Orthorhombic CrPdAs from first principles

The starting structure is a calculated one from the Open Quantum Materials Database.

We optimised the atoms and lattice with plane-wave PBEsol in our DFT code, keeping the symmetry. We then ran the hybrid HSE06 (our DFT code) and r2SCAN (VASP) on the result. For comparison we relaxed it with the machine-learned potential MACE-MPA-0.

Computing times, on virtual CPUs of a shared AMD EPYC server
Method | k-points | One run
PBEsol (our DFT code) | 6×9×5 | 2.3 min on 1 CPU
r2SCAN (VASP) | 6×9×5 | not given
v2-sregTM (VASP) | 6×9×5 | not given
HSE06 (our DFT code) | 6×9×5 | 90 s on 16 CPUs
MACE-MPA-0 | n/a | under 1 s on 1 CPU
PBEsol+DMFT (w2dynamics) | 10×6×6 | not given
One run is the wall time to compute the 12-atom cell from scratch, at fixed geometry with those k-points, plus any analysis of its bands, orbitals and charges, which differs between methods. DMFT's k-points and times are for primitive cells, which can have fewer atoms, and one run covers its bands and all the iterations of its loop.

HSE06 tends to make a metal's bands too wide and its moments too large, so a GGA is often nearer to measurement. The density of states is a broadened average over interpolated bands, and can be 20% or more from the value at the Fermi level itself. Bulk CrPdAs was computed with parallel spins. At its relaxed geometry under PBEsol, the lower of two antiparallel starts ends about 65 meV per magnetic atom higher, and no other order was tried.

data_CrPdAs
_symmetry_space_group_name_H-M 'Pnma'
_symmetry_Int_Tables_number 62
_cell_length_a 6.242
_cell_length_b 3.775
_cell_length_c 7.544
_cell_angle_alpha 90
_cell_angle_beta 90
_cell_angle_gamma 90
loop_
_atom_site_label
_atom_site_fract_x
_atom_site_fract_y
_atom_site_fract_z
Cr1 0.0389 0.25 0.8278
As1 0.2323 0.25 0.1255
Pd1 0.1427 0.25 0.4359

At 0 K, PBEsol finds no imaginary vibration at the zone centre.

Property | Method and value
Formation energy (eV/atom) | PBEsol gives −0.176, MACE-MPA-0 gives −0.176
Spin moment per atom (μB) | PBEsol gives 1.00, HSE06 gives 1.06, r2SCAN gives 1.04
Volume per atom (Å³) | PBEsol gives 14.81, MACE-MPA-0 gives 15.80
Bulk modulus (GPa) | PBEsol gives 152, MACE-MPA-0 gives 110
Density of states within 0.4 eV of E_F (states/eV per atom) | PBEsol gives 0.36, HSE06 gives 0.23, r2SCAN gives 0.31
Shear modulus (GPa) | PBEsol gives 47, MACE-MPA-0 gives 33
Debye temperature from elasticity (K) | PBEsol gives 317, MACE-MPA-0 gives 268
Highest phonon at Γ (cm⁻¹) | PBEsol gives 273, MACE-MPA-0 gives 239

It has no band gap in PBEsol. It has none in HSE06 either. Dynamical mean-field theory (PBEsol+DMFT in w2dynamics; U = 4.5 eV and J = 0.7 eV on Cr d; U = 5.1 eV and J = 0.7 eV on Pd d; a static U of 2 eV on As p) describes the paramagnet at 600 K. Such results depend on U and J, and some true Mott insulators stay metals. The paramagnet is a bad metal, in which d electrons of Cr scatter too strongly to form quasiparticles, so it has no mass enhancement. It has unscreened d moments of up to 3.5 μB.